Relaxed structures: Ca3Sn

Films of Ca3Sn were cut with (0001), (10-10) or (10-11) faces. Each has the bulk's composition, and bare surfaces. Indices refer to the conventional cell of the ordered crystal (P63/mmc). On the hexagonal axes of the simpler crystal in which Ca and Sn aren't told apart, (0001) is of the type {0001}, (10-10) is of the type {10-10} and (10-11) is of the type {10-12}. The in-plane lattice was held at the bulk's, and all atoms relaxed.

The (0001) surface of Ca3Sn (P63/mmc), 11.1 Å film, relaxed in r2SCAN+SOC:
16
Lattice="7.1632 0 0 -3.5816 6.2035 0 0 0 21.3257" pbc="T T F"
Ca 0 2.144 6.384
Ca -1.725 5.131 6.384
Ca 1.725 5.131 6.384
Sn 3.582 2.068 6.651
Ca 1.857 1.072 9.255
Ca 5.306 1.072 9.255
Sn 0 4.136 9.258
Ca 3.582 4.059 9.255
Ca 0 2.145 12.071
Sn 3.582 2.068 12.067
Ca -1.724 5.131 12.071
Ca 1.724 5.131 12.071
Sn 0 4.136 14.675
Ca 1.857 1.072 14.941
Ca 5.306 1.072 14.941
Ca 3.582 4.059 14.941

The (10-10) surface of Ca3Sn (P63/mmc), 12.3 Å film, relaxed in r2SCAN:
16
Lattice="7.1647 0 0 0 5.6075 0 0 0 23.1433" pbc="T T F"
Ca 1.826 1.402 6.29
Ca 5.338 1.402 6.29
Ca 0 4.206 7.481
Sn 3.582 4.206 7.464
Ca 3.582 1.402 9.34
Sn 0 1.402 9.487
Ca 1.73 4.206 10.496
Ca 5.435 4.206 10.496
Ca 1.73 1.402 12.647
Ca 5.435 1.402 12.647
Sn 0 4.206 13.656
Ca 3.582 4.206 13.804
Ca 0 1.402 15.662
Sn 3.582 1.402 15.68
Ca 1.826 4.206 16.854
Ca 5.338 4.206 16.854

The (10-10) surface of Ca3Sn (P63/mmc), 12.3 Å film, relaxed in PBEsol:
16
Lattice="7.0793 0 0 0 5.5505 0 0 0 23.1433" pbc="T T F"
Ca 1.81 1.388 6.384
Ca 5.269 1.388 6.384
Ca 0 4.163 7.541
Sn 3.54 4.163 7.518
Ca 3.54 1.388 9.383
Sn 0 1.388 9.498
Ca 1.706 4.163 10.51
Ca 5.373 4.163 10.51
Ca 1.706 1.388 12.634
Ca 5.373 1.388 12.634
Sn 0 4.163 13.646
Ca 3.54 4.163 13.76
Ca 0 1.388 15.603
Sn 3.54 1.388 15.625
Ca 1.81 4.163 16.76
Ca 5.269 4.163 16.76

The (10-10) surface of Ca3Sn (P63/mmc), 12.3 Å film, relaxed in r2SCAN+SOC:
16
Lattice="7.1632 0 0 0 5.6064 0 0 0 23.1433" pbc="T T F"
Ca 1.826 1.402 6.29
Ca 5.337 1.402 6.29
Ca 0 4.205 7.482
Sn 3.582 4.205 7.465
Ca 3.582 1.402 9.339
Sn 0 1.402 9.487
Ca 1.73 4.205 10.497
Ca 5.434 4.205 10.497
Ca 1.73 1.402 12.647
Ca 5.434 1.402 12.647
Sn 0 4.205 13.656
Ca 3.582 4.205 13.804
Ca 0 1.402 15.661
Sn 3.582 1.402 15.678
Ca 1.826 4.205 16.854
Ca 5.337 4.205 16.854

The (10-11) surface of Ca3Sn (P63/mmc), 8.2 Å film, relaxed in r2SCAN:
16
Lattice="9.0982 -0.0026 0 -2.8192 6.5868 0 0 0 20.5436" pbc="T T F"
Ca 5.608 6.297 6.034
Sn 7.178 3.072 6.74
Ca 1.016 2.434 7.76
Ca -0.357 5.641 7.76
Ca 5.889 0.56 8.459
Ca 4.47 3.874 8.459
Ca 7.589 3.248 10.016
Sn 6.02 6.473 10.109
Sn 1.55 4.56 10.434
Ca 2.8 1.198 10.528
Ca 5.919 0.573 12.085
Ca 4.501 3.887 12.085
Ca 0.276 2.015 12.784
Ca -1.171 5.395 12.784
Sn 3.212 1.375 13.804
Ca 1.963 4.737 14.509

The (10-11) surface of Ca3Sn (P63/mmc), 8.2 Å film, relaxed in PBEsol:
16
Lattice="8.9958 0 0 -2.7856 6.5082 0 0 0 20.5436" pbc="T T F"
Ca 5.551 6.226 6.171
Sn 7.086 3.033 6.79
Ca 1.02 2.411 7.788
Ca -0.337 5.582 7.788
Ca 5.797 0.545 8.492
Ca 4.397 3.818 8.492
Ca 7.505 3.212 10.007
Sn 5.962 6.402 10.035
Ca 2.769 1.185 10.537
Sn 1.526 4.503 10.509
Ca 5.877 0.58 12.052
Ca 4.477 3.852 12.052
Ca 0.258 1.987 12.756
Ca -1.17 5.324 12.756
Sn 3.188 1.364 13.753
Ca 1.937 4.679 14.373

The (10-11) surface of Ca3Sn (P63/mmc), 8.2 Å film, relaxed in r2SCAN+SOC:
16
Lattice="9.0963 -0.0026 0 -2.8186 6.5853 0 0 0 20.5436" pbc="T T F"
Ca 5.604 6.294 6.031
Sn 7.176 3.071 6.742
Ca 1.016 2.433 7.758
Ca -0.357 5.64 7.758
Ca 5.888 0.559 8.459
Ca 4.469 3.874 8.459
Ca 7.589 3.248 10.016
Sn 6.019 6.472 10.112
Sn 1.55 4.559 10.432
Ca 2.798 1.198 10.527
Ca 5.918 0.572 12.085
Ca 4.499 3.887 12.085
Ca 0.275 2.015 12.786
Ca -1.171 5.394 12.786
Sn 3.211 1.374 13.802
Ca 1.965 4.737 14.512
